Relaxed structures: HfMo2

In HfMo2, one Mo atom in 16 was replaced by Ti, Zn or Re. All runs used one cell of 24 atoms, in which the atoms and the lattice relaxed.

Ti substituting for Mo in HfMo2 (Fd-3m), 1 in 16, relaxed in PBEsol (VASP):
{"group": "R-3m", "cell": {"a": 10.567, "c": 13.034}, "sites": [["Hf", "6c", 0, 0, 0.124], ["Hf", "18h", 0.0006, 0.5003, 0.875], ["Mo", "9d", 0, 0.5, 0.5], ["Mo", "18f", 0, 0.2507, 0], ["Mo", "18h", 0.0829, 0.1659, 0.6671], ["Ti", "3b", 0, 0, 0.5]]}

Zn substituting for Mo in HfMo2 (Fd-3m), 1 in 16, relaxed in PBEsol (VASP):
{"group": "R-3m", "cell": {"a": 10.521, "c": 13.081}, "sites": [["Hf", "6c", 0, 0, 0.1249], ["Hf", "18h", 0.0015, 0.5008, 0.8753], ["Mo", "9d", 0, 0.5, 0.5], ["Mo", "18f", 0, 0.2513, 0], ["Mo", "18h", 0.0824, 0.1648, 0.6674], ["Zn", "3b", 0, 0, 0.5]]}

Re substituting for Mo in HfMo2 (Fd-3m), 1 in 16, relaxed in PBEsol (VASP):
{"group": "R-3m", "cell": {"a": 10.582, "c": 12.974}, "sites": [["Hf", "6c", 0, 0, 0.1252], ["Hf", "18h", 0.0014, 0.5007, 0.1251], ["Mo", "9d", 0, 0.5, 0.5], ["Mo", "18f", 0, 0.2501, 0], ["Mo", "18h", 0.0833, 0.1667, 0.6666], ["Re", "3b", 0, 0, 0.5]]}
